Relaxed structures: KNi2Se2

Hydrostatic pressure was applied to KNi2Se2. The atoms and the lattice relaxed at each pressure.

KNi2Se2 (I4/mmm), relaxed in rev-vdW-DF2 (VASP):
{"group": "I4/mmm", "cell": {"a": 3.927, "c": 12.774}, "sites": [["K", "2a", 0, 0, 0], ["Ni", "4d", 0, 0.5, 0.25], ["Se", "4e", 0, 0, 0.3544]]}

KNi2Se2 (I4/mmm), relaxed in mBEEF (VASP):
{"group": "I4/mmm", "cell": {"a": 3.915, "c": 13.186}, "sites": [["K", "2a", 0, 0, 0], ["Ni", "4d", 0, 0.5, 0.25], ["Se", "4e", 0, 0, 0.3485]]}

KNi2Se2 (I4/mmm), at 4 GPa, relaxed in PBEsol (our DFT code):
{"group": "I4/mmm", "cell": {"a": 3.823, "c": 12.211}, "sites": [["K", "2a", 0, 0, 0], ["Ni", "4d", 0, 0.5, 0.25], ["Se", "4e", 0, 0, 0.3582]]}

KNi2Se2 (I4/mmm), at 4 GPa, relaxed in rev-vdW-DF2 (VASP):
{"group": "I4/mmm", "cell": {"a": 3.869, "c": 12.233}, "sites": [["K", "2a", 0, 0, 0], ["Ni", "4d", 0, 0.5, 0.25], ["Se", "4e", 0, 0, 0.3591]]}

KNi2Se2 (I4/mmm), at 4 GPa, relaxed in r2SCAN (our DFT code):
{"group": "I4/mmm", "cell": {"a": 3.848, "c": 12.492}, "sites": [["K", "2a", 0, 0, 0], ["Ni", "4d", 0, 0.5, 0.25], ["Se", "4e", 0, 0, 0.356]]}

KNi2Se2 (I4/mmm), at 4 GPa, relaxed in mBEEF (VASP):
{"group": "I4/mmm", "cell": {"a": 3.842, "c": 12.693}, "sites": [["K", "2a", 0, 0, 0], ["Ni", "4d", 0, 0.5, 0.25], ["Se", "4e", 0, 0, 0.3533]]}

KNi2Se2 (I4/mmm), at 4 GPa, relaxed in HSE06 (our DFT code) (doubtful: it relaxed to a cell whose proportions differ from the given one's by over 8%):
{"group": "I4/mmm", "cell": {"a": 3.996, "c": 11.627}, "sites": [["K", "2a", 0, 0, 0], ["Ni", "4d", 0, 0.5, 0.25], ["Se", "4e", 0, 0, 0.351]]}

KNi2Se2 (I4/mmm), at 4 GPa, relaxed in HISS (our DFT code) (doubtful: it relaxed to a cell whose proportions differ from the given one's by over 8%):
{"group": "I4/mmm", "cell": {"a": 4.053, "c": 11.36}, "sites": [["K", "2a", 0, 0, 0], ["Ni", "4d", 0, 0.5, 0.25], ["Se", "4e", 0, 0, 0.3463]]}

KNi2Se2 (I4/mmm), at 4 GPa, relaxed in LDA (CP2K):
{"group": "I4/mmm", "cell": {"a": 3.779, "c": 12.043}, "sites": [["K", "2a", 0, 0, 0], ["Ni", "4d", 0, 0.5, 0.25], ["Se", "4e", 0, 0, 0.3601]]}

KNi2Se2 (I4/mmm), at 8 GPa, relaxed in PBEsol (our DFT code):
{"group": "I4/mmm", "cell": {"a": 3.784, "c": 11.826}, "sites": [["K", "2a", 0, 0, 0], ["Ni", "4d", 0, 0.5, 0.25], ["Se", "4e", 0, 0, 0.3614]]}

KNi2Se2 (I4/mmm), at 8 GPa, relaxed in rev-vdW-DF2 (VASP):
{"group": "I4/mmm", "cell": {"a": 3.825, "c": 11.871}, "sites": [["K", "2a", 0, 0, 0], ["Ni", "4d", 0, 0.5, 0.25], ["Se", "4e", 0, 0, 0.3622]]}

KNi2Se2 (I4/mmm), at 8 GPa, relaxed in r2SCAN (our DFT code):
{"group": "I4/mmm", "cell": {"a": 3.802, "c": 12.122}, "sites": [["K", "2a", 0, 0, 0], ["Ni", "4d", 0, 0.5, 0.25], ["Se", "4e", 0, 0, 0.3592]]}

KNi2Se2 (I4/mmm), at 8 GPa, relaxed in mBEEF (VASP):
{"group": "I4/mmm", "cell": {"a": 3.809, "c": 12.177}, "sites": [["K", "2a", 0, 0, 0], ["Ni", "4d", 0, 0.5, 0.25], ["Se", "4e", 0, 0, 0.3568]]}

KNi2Se2 (I4/mmm), at 8 GPa, relaxed in HSE06 (our DFT code):
{"group": "I4/mmm", "cell": {"a": 3.903, "c": 11.436}, "sites": [["K", "2a", 0, 0, 0], ["Ni", "4d", 0, 0.5, 0.25], ["Se", "4e", 0, 0, 0.3567]]}

KNi2Se2 (I4/mmm), at 8 GPa, relaxed in HISS (our DFT code) (doubtful: it relaxed to a cell whose proportions differ from the given one's by over 8%):
{"group": "I4/mmm", "cell": {"a": 3.949, "c": 11.155}, "sites": [["K", "2a", 0, 0, 0], ["Ni", "4d", 0, 0.5, 0.25], ["Se", "4e", 0, 0, 0.3533]]}

KNi2Se2 (I4/mmm), at 8 GPa, relaxed in LDA (CP2K):
{"group": "I4/mmm", "cell": {"a": 3.746, "c": 11.693}, "sites": [["K", "2a", 0, 0, 0], ["Ni", "4d", 0, 0.5, 0.25], ["Se", "4e", 0, 0, 0.363]]}

KNi2Se2 (I4/mmm), at 12 GPa, relaxed in PBEsol (our DFT code):
{"group": "I4/mmm", "cell": {"a": 3.752, "c": 11.537}, "sites": [["K", "2a", 0, 0, 0], ["Ni", "4d", 0, 0.5, 0.25], ["Se", "4e", 0, 0, 0.3639]]}

KNi2Se2 (I4/mmm), at 12 GPa, relaxed in rev-vdW-DF2 (VASP):
{"group": "I4/mmm", "cell": {"a": 3.789, "c": 11.602}, "sites": [["K", "2a", 0, 0, 0], ["Ni", "4d", 0, 0.5, 0.25], ["Se", "4e", 0, 0, 0.3645]]}

KNi2Se2 (I4/mmm), at 12 GPa, relaxed in r2SCAN (our DFT code):
{"group": "I4/mmm", "cell": {"a": 3.766, "c": 11.836}, "sites": [["K", "2a", 0, 0, 0], ["Ni", "4d", 0, 0.5, 0.25], ["Se", "4e", 0, 0, 0.3616]]}

KNi2Se2 (I4/mmm), at 12 GPa, relaxed in mBEEF (VASP):
{"group": "I4/mmm", "cell": {"a": 3.761, "c": 11.956}, "sites": [["K", "2a", 0, 0, 0], ["Ni", "4d", 0, 0.5, 0.25], ["Se", "4e", 0, 0, 0.3592]]}

KNi2Se2 (I4/mmm), at 12 GPa, relaxed in HSE06 (our DFT code):
{"group": "I4/mmm", "cell": {"a": 3.861, "c": 11.163}, "sites": [["K", "2a", 0, 0, 0], ["Ni", "4d", 0, 0.5, 0.25], ["Se", "4e", 0, 0, 0.3596]]}

KNi2Se2 (I4/mmm), at 12 GPa, relaxed in HISS (our DFT code) (doubtful: it relaxed to a cell whose proportions differ from the given one's by over 8%):
{"group": "I4/mmm", "cell": {"a": 3.878, "c": 11.013}, "sites": [["K", "2a", 0, 0, 0], ["Ni", "4d", 0, 0.5, 0.25], ["Se", "4e", 0, 0, 0.3577]]}

KNi2Se2 (I4/mmm), at 12 GPa, relaxed in LDA (CP2K):
{"group": "I4/mmm", "cell": {"a": 3.717, "c": 11.429}, "sites": [["K", "2a", 0, 0, 0], ["Ni", "4d", 0, 0.5, 0.25], ["Se", "4e", 0, 0, 0.3652]]}
